Relaxed structures: LaZrCu

Films of LaZrCu were cut with (001) or (100) faces. Each has the bulk's composition, and bare surfaces. Indices refer to the conventional cell of the ordered crystal (Cmcm). The in-plane lattice was held at the bulk's, and all atoms relaxed.

The (100) surface of LaZrCu (Cmcm), 10.1 Å film, relaxed in r2SCAN:
36
Lattice="16.2309 0 0 0 5.0555 0 0 0 21.4263" pbc="T T F"
Cu 3.545 1.264 6.06
Cu 12.686 3.792 6.06
La 6.612 1.264 6.636
La 9.619 3.792 6.636
Zr 11.664 1.264 6.947
Zr 4.567 3.792 6.947
La 14.722 1.264 7.294
La 1.509 3.792 7.294
Cu 9.188 1.264 8.164
Cu 7.043 3.792 8.164
Zr 3.512 1.264 8.575
Zr 12.719 3.792 8.575
Cu 0.826 1.264 9.103
Cu 15.405 3.792 9.103
Zr 11.683 1.264 9.865
Zr 4.548 3.792 9.865
La 6.76 1.264 10.35
La 9.471 3.792 10.35
La 14.875 1.264 11.077
La 1.356 3.792 11.077
Zr 3.567 1.264 11.562
Zr 12.663 3.792 11.562
Cu 8.941 1.264 12.323
Cu 7.29 3.792 12.323
Zr 11.627 1.264 12.852
Zr 4.604 3.792 12.852
Cu 1.072 1.264 13.262
Cu 15.158 3.792 13.262
La 6.606 1.264 14.132
La 9.625 3.792 14.132
Zr 3.549 1.264 14.479
Zr 12.682 3.792 14.479
La 14.728 1.264 14.79
La 1.503 3.792 14.79
Cu 11.66 1.264 15.366
Cu 4.571 3.792 15.366

The (100) surface of LaZrCu (Cmcm), 10.1 Å film, relaxed in PBEsol:
36
Lattice="16.0717 0 0 0 4.938 0 0 0 21.4263" pbc="T T F"
Cu 3.518 1.234 6.089
Cu 12.554 3.703 6.089
La 6.547 1.234 6.731
La 9.524 3.703 6.731
Zr 11.505 1.234 7.042
Zr 4.567 3.703 7.042
La 14.565 1.234 7.248
La 1.506 3.703 7.248
Cu 9.018 1.234 8.325
Cu 7.054 3.703 8.325
Zr 3.467 1.234 8.599
Zr 12.605 3.703 8.599
Cu 0.785 1.234 9.059
Cu 15.286 3.703 9.059
Zr 11.559 1.234 9.886
Zr 4.513 3.703 9.886
La 6.682 1.234 10.408
La 9.389 3.703 10.408
La 14.718 1.234 11.018
La 1.353 3.703 11.018
Zr 3.523 1.234 11.541
Zr 12.549 3.703 11.541
Cu 8.821 1.234 12.367
Cu 7.251 3.703 12.367
Zr 11.503 1.234 12.827
Zr 4.569 3.703 12.827
Cu 0.982 1.234 13.102
Cu 15.09 3.703 13.102
La 6.53 1.234 14.178
La 9.542 3.703 14.178
Zr 3.469 1.234 14.385
Zr 12.603 3.703 14.385
La 14.583 1.234 14.695
La 1.488 3.703 14.695
Cu 11.554 1.234 15.338
Cu 4.518 3.703 15.338
